Relaxed structures: Ba2BiSbO6

The crystal structure of Ba2BiSbO6 was changed from Fm-3m to C2/m or R-3. The composition was held, and the atoms and the lattice relaxed within each structure's symmetry.

Ba2BiSbO6 (C2/m), relaxed in PBE (VASP):
{"group": "C2/m", "cell": {"a": 10.544, "b": 6.094, "c": 6.153, "beta": 125.24}, "sites": [["Ba", "4i", 0.2485, 0, 0.7435], ["Bi", "2a", 0, 0, 0], ["O", "4i", 0.2309, 0.5, 0.7958], ["O", "8j", 0.0354, 0.2656, 0.3058], ["Sb", "2d", 0, 0.5, 0.5]]}
